Relaxed structures: VCoSi

In VCoSi, every Co atom was replaced by Ru or W. Each began in the structure of VCoSi, and the atoms and the lattice relaxed within its symmetry.

VRuSi (F-43m), relaxed in LDA (ABINIT):
{"group": "F-43m", "cell": {"a": 5.617}, "sites": [["Ru", "4a", 0, 0, 0], ["Si", "4d", 0.25, 0.25, 0.75], ["V", "4c", 0.25, 0.25, 0.25]]}

VWSi (F-43m), spin-polarized, unstable to distortion according to a learned potential, relaxed in LDA (ABINIT):
{"group": "F-43m", "cell": {"a": 5.793}, "sites": [["Si", "4d", 0.25, 0.25, 0.75], ["V", "4c", 0.25, 0.25, 0.25], ["W", "4a", 0, 0, 0]]}

VRuSi (F-43m), held on the lattice of VCoSi, relaxed in PBEsol (VASP):
{"group": "F-43m", "cell": {"a": 5.362}, "sites": [["Ru", "4a", 0, 0, 0], ["Si", "4d", 0.25, 0.25, 0.75], ["V", "4c", 0.25, 0.25, 0.25]]}

VRuSi (F-43m), held on the lattice of VCoSi, relaxed in LDA (ABINIT):
{"group": "F-43m", "cell": {"a": 5.316}, "sites": [["Ru", "4a", 0, 0, 0], ["Si", "4d", 0.25, 0.25, 0.75], ["V", "4c", 0.25, 0.25, 0.25]]}

VRuSi (F-43m), held on the lattice of VCoSi, relaxed in r2SCAN (VASP):
{"group": "F-43m", "cell": {"a": 5.382}, "sites": [["Ru", "4a", 0, 0, 0], ["Si", "4d", 0.25, 0.25, 0.75], ["V", "4c", 0.25, 0.25, 0.25]]}
